Trigonal Ti6Ga2O from first principles

Ti6Ga2O was built from Ti6In2O (C2/m) by replacing In by Ga.

How was it computed?
Structure relaxed by r2SCAN in our DFT code. Relaxed separately: PBEsol (our DFT code), the machine-learned potential MACE-MPA-0 and N12 (VASP).

Computing times, on virtual CPUs of a shared AMD EPYC server
Method | k-points | One run
r2SCAN (our DFT code) | 6×6×7 | 43 s on 1 CPU
PBEsol (our DFT code) | 6×6×7 | 22 s on 1 CPU
N12 (VASP) | 6×6×7 | not given
r2SCAN+D3(BJ) (our DFT code) | 6×6×7 | 22 s on 1 CPU
HISS (our DFT code) | 6×6×7 | 42 s on 6 CPUs
HSE06 (our DFT code) | 6×6×7 | 1.8 min on 6 CPUs
MACE-MPA-0 | n/a | under 1 s on 1 CPU
One run is the wall time to compute the 9-atom cell from scratch, at fixed geometry with those k-points, plus any analysis of its bands, orbitals and charges, which differs between methods.

N12 is a nonseparable gradient functional of the Minnesota family, fitted to molecules and solids.

Where are the atoms?
The crystal is trigonal (P-3m1). Its primitive cell in fractional coordinates:
a, b, c = 5.721, 5.721, 4.657 Å; α, β, γ = 90°, 90°, 60°
O 0 0 0
Ti 0.1704 0.1704 0.2636
Ti 0.8296 0.8296 0.7364
Ti 0.8296 0.3407 0.7364
Ti 0.1704 0.6593 0.2636
Ti 0.6593 0.1704 0.2636
Ti 0.3407 0.8296 0.7364
Ga 0.3333 0.3333 0.7553
Ga 0.6667 0.6667 0.2447

What does the calculation predict?
Property | r2SCAN | PBEsol | MACE-MPA-0 | N12
Formation energy (eV/atom) | −0.979 | −0.957 | −0.926 | −0.952
Volume per atom (Å³) | 14.66 | 14.32 | 14.96 | 14.33
Highest TO phonon at Γ (cm⁻¹) | 495 | 510 | 477 | 507

It has no band gap in r2SCAN. It has none in HISS or HSE06 either.

What is known of its stability?
At 0 K, r2SCAN finds no imaginary vibration at the zone centre, though PBEsol finds it unstable against strain.